HfTiRuN3 (I4mm)

This crystal was built from HfTiNbN3 (I4mm; itself made from HfN by substitution) by replacing Nb by Ru.

How was it computed?
The geometry is from r2SCAN (500 eV cutoff) under symmetry constraints. Values from PBEsol follow a separate relaxation.

Computing times, on virtual CPUs of a shared AMD EPYC server
Method | k-points | One run
r2SCAN | 11×11×11 | 63 s on 1 CPU
PBEsol | 11×11×11 | 46 s on 1 CPU
r2SCAN+SOC | 11×11×11 | 2.5 min on 1 CPU
HSE06 | 9×9×9 | 54 s on 6 CPUs
One run is the wall time to compute the 6-atom cell from scratch, at fixed geometry with those k-points, plus any analysis of its bands, orbitals and charges, which differs between methods.

The plasma energy is the unscreened one, from the bands' slopes on the Fermi surface, which was sampled on a fine grid of its own, and not on the k-mesh. It is not the plasmon's energy, which is shifted by transitions between bands. Among metals that have been measured, Drude fits to optical data mostly come within 10% of such values for simple and noble metals. They are up to about 40% lower for transition metals and their compounds, and lower still for strongly correlated ones. The mean over directions is a root mean square, and can be far from the value in any one direction: here the values in the basal plane and along c differ by a factor of up to 2.9. Spin-orbit coupling can matter with Hf: in tests on metals with 5d elements, it lowered the plasma energy by 5% typically and 17% at most. The product ρλ of resistivity and mean free path follows from the Fermi surface alone, which was sampled on a fine grid of its own, and not on the k-mesh. It assumes one mean free path λ for all electrons, and gives neither ρ nor λ by itself. The smaller it is, the less resistivity a thin film's or wire's surfaces add. As a guide to real films it is rough: among metals that have been measured, fits to resistivity against thickness match it for some, and are larger for most, at times tenfold. The mean over directions is a harmonic one, and can be far from the value in any one direction: here the values in the basal plane and along c differ by a factor of up to 7.5. Spin-orbit coupling can matter with Hf: in tests on W and Pt, it raised ρλ by 10 to 25%.

Where are the atoms?
The crystal is tetragonal (I4mm). Its primitive cell in POSCAR format:
HfTiRuN3
1.0
0 -3.1081 0
-3.1081 0 0
1.5541 -1.5541 -6.5107
N Ti Ru Hf
3 1 1 1
Direct
0.8294 0.1706 0.3411
0.1654 0.8346 0.6693
0.5019 0.4981 0.9962
0.6821 0.3179 0.6358
0.3287 0.6713 0.3426
0.9925 0.0075 0.015

What does the calculation predict?
Property | Method and value
Formation energy (eV/atom) | r2SCAN gives −1.174, PBEsol gives −1.122
Volume per atom (Å³) | r2SCAN gives 10.48, PBEsol gives 10.28
Drude plasma energy (mean over directions), in eV | r2SCAN gives 4.73, PBEsol gives 5.03
Resistivity times mean free path, ρλ (mean over directions), in 10⁻¹⁶ Ω m² | r2SCAN gives 14.87, PBEsol gives 11.98

It has no band gap in r2SCAN, and the states at the Fermi level are mainly Ru d and Ti d. It has none in HSE06 either.

What is known of its stability?
At 0 K, PBEsol finds it unstable, with imaginary vibration at the zone centre (down to 92i cm⁻¹).